Relaxed structures: MgCd2ZnO4

In MgCd2ZnO4, one Mg atom in 4 was replaced by Y or In. All runs used one cell of 32 atoms, in which the atoms and the lattice relaxed.

MgCd2ZnO4 (Pm), relaxed in r2SCAN (VASP):
{"group": "Pm", "cell": {"a": 5.48, "b": 3.396, "c": 6.007, "beta": 90.11}, "sites": [["Cd", "1a", 0.5033, 0, 0.3281], ["Cd", "1a", 0.9995, 0, 0.6732], ["Mg", "1b", 0.5011, 0.5, 0.8371], ["O", "1a", 0.0945, 0, 0.3161], ["O", "1a", 0.5927, 0, 0.6863], ["O", "1b", 0.1449, 0.5, 0.862], ["O", "1b", 0.6421, 0.5, 0.1362], ["Zn", "1b", 0.0006, 0.5, 0.161]]}

MgCd2ZnO4 (Pm), relaxed in PBEsol (Quantum ESPRESSO):
{"group": "Pm", "cell": {"a": 5.463, "b": 3.386, "c": 5.975, "beta": 90.17}, "sites": [["Cd", "1a", 0.5029, 0, 0.3286], ["Cd", "1a", 0.9991, 0, 0.672], ["Mg", "1b", 0.5012, 0.5, 0.8367], ["O", "1a", 0.0958, 0, 0.3159], ["O", "1a", 0.5943, 0, 0.6853], ["O", "1b", 0.1427, 0.5, 0.861], ["O", "1b", 0.642, 0.5, 0.1388], ["Zn", "1b", 0.0007, 0.5, 0.1617]]}

Y substituting for Mg in MgCd2ZnO4 (Pm), 1 in 4, relaxed in r2SCAN (VASP):
32
Lattice="-5.4736 0 -6.0725 5.5072 0 -6.1038 5.4904 -6.889 -0.0156" pbc="T T T"
O 3.594 -5.167 -11.16
O 0.568 -0.018 -10.244
Cd 2.77 -3.393 -10.12
Cd 0.146 -3.38 -8.135
Cd 5.44 -3.422 -8.125
O 3.362 -0.139 -8.069
Cd -0.051 -0.022 -8.109
O 3.208 -6.854 -7.956
O 3.208 -3.48 -7.956
Y 8.362 -5.167 -7.095
Mg 2.777 -1.764 -7.078
Mg -2.714 -1.68 -7.063
Mg 2.682 -5.167 -7.047
O 6.224 -5.167 -6.965
O 0.68 -5.167 -6.929
O 0.825 -1.672 -6.935
O 3.475 -5.167 -5.25
O -1.942 -1.778 -5.271
O 3.548 -1.667 -5.287
Zn 5.444 -5.167 -5.116
Zn 0.028 -1.732 -5.13
Zn 5.519 -1.713 -5.146
Zn 0.092 -5.167 -5.027
O 6.004 -6.882 -4.237
O 6.004 -3.451 -4.237
O 0.552 -3.426 -4.156
Cd 2.795 -3.388 -4.15
Cd -2.695 -0.056 -4.135
Cd 2.753 -0.051 -4.032
O 3.345 -3.305 -1.981
Cd 0.129 -0.064 -2.047
O 0.808 -1.773 -0.847

Y substituting for Mg in MgCd2ZnO4 (Pm), 1 in 4, relaxed in PBEsol (Quantum ESPRESSO):
32
Lattice="-5.4618 0 -6.0251 5.4978 0 -6.0583 5.4798 -6.8658 -0.0166" pbc="T T T"
O 3.586 -5.149 -11.081
O 0.576 -0.013 -10.166
Cd 2.763 -3.385 -10.048
Cd 0.133 -3.374 -8.071
Cd 5.433 -3.409 -8.066
O 3.358 -0.126 -8.013
Cd -0.046 -0.024 -8.049
O 3.224 -6.832 -7.91
O 3.224 -3.467 -7.91
Mg 2.687 -5.149 -7.001
Y 8.327 -5.149 -7.049
Mg 2.773 -1.758 -7.03
Mg -2.707 -1.675 -7.013
O 0.684 -5.149 -6.884
O 6.2 -5.149 -6.913
O 0.814 -1.671 -6.887
O 3.476 -5.149 -5.195
O -1.935 -1.769 -5.215
O 3.545 -1.664 -5.232
Zn 5.438 -5.149 -5.062
Zn 0.031 -1.73 -5.08
Zn 5.511 -1.703 -5.097
Zn 0.088 -5.149 -4.993
O 6.002 -6.862 -4.201
O 6.002 -3.437 -4.201
O 0.558 -3.419 -4.124
Cd 2.784 -3.379 -4.12
Cd -2.696 -0.054 -4.103
Cd 2.745 -0.048 -4.007
O 3.34 -3.307 -1.971
Cd 0.115 -0.059 -2.029
O 0.796 -1.762 -0.845

In substituting for Mg in MgCd2ZnO4 (Pm), 1 in 4, relaxed in r2SCAN (VASP):
32
Lattice="-5.5105 0 -6.0517 5.5292 0 -6.069 5.5198 -6.8341 -0.0087" pbc="T T T"
O 3.597 -5.126 -11.196
O 0.55 -0.013 -10.206
Cd 2.771 -3.376 -10.098
Cd 0.096 -3.395 -8.062
Cd 5.473 -3.384 -8.084
Cd -0.047 -0.033 -8.075
O 3.34 -0.074 -8.003
O 3.247 -6.824 -7.942
O 3.247 -3.427 -7.942
In 8.317 -5.126 -7.06
Mg 2.753 -5.126 -7.034
Mg -2.749 -1.684 -7.025
Mg 2.77 -1.733 -7.034
O 0.78 -5.126 -6.886
O 6.242 -5.126 -6.918
O 0.819 -1.677 -6.898
O 3.535 -5.126 -5.236
O -1.959 -1.735 -5.241
O 3.561 -1.682 -5.25
Zn 5.495 -5.126 -5.054
Zn 0.01 -1.71 -5.1
Zn 5.53 -1.707 -5.109
Zn 0.072 -5.126 -5.047
O 6.044 -6.833 -4.176
O 6.044 -3.418 -4.176
O 0.54 -3.404 -4.146
Cd 2.78 -3.394 -4.12
Cd -2.74 -0.023 -4.112
Cd 2.762 -0.041 -4.038
Cd 0.087 -0.022 -2.002
O 3.331 -3.343 -1.943
O 0.809 -1.74 -0.838

In substituting for Mg in MgCd2ZnO4 (Pm), 1 in 4, relaxed in PBEsol (Quantum ESPRESSO):
32
Lattice="-5.4942 0 -6.014 5.5139 0 -6.0322 5.504 -6.8087 -0.0091" pbc="T T T"
O 3.584 -5.107 -11.123
O 0.556 -0.01 -10.145
Cd 2.759 -3.366 -10.035
Cd 0.089 -3.383 -8.016
Cd 5.462 -3.37 -8.04
O 3.336 -0.063 -7.958
Cd -0.042 -0.034 -8.031
O 3.254 -6.802 -7.903
O 3.254 -3.411 -7.903
Mg 2.749 -5.107 -6.998
In 8.289 -5.107 -7.015
Mg -2.741 -1.681 -6.983
Mg 2.764 -1.724 -6.992
O 0.771 -5.107 -6.854
O 6.222 -5.107 -6.884
O 0.805 -1.673 -6.859
O 3.526 -5.107 -5.191
O -1.953 -1.728 -5.191
O 3.551 -1.677 -5.2
Zn 0.01 -1.704 -5.06
Zn 5.514 -1.7 -5.069
Zn 0.069 -5.107 -5.02
Zn 5.48 -5.107 -5.024
O 6.033 -6.807 -4.15
O 6.033 -3.406 -4.15
O 0.546 -3.395 -4.122
Cd 2.768 -3.385 -4.092
Cd -2.736 -0.02 -4.082
Cd 2.749 -0.039 -4.012
Cd 0.079 -0.021 -1.993
O 3.327 -3.342 -1.935
O 0.795 -1.731 -0.836
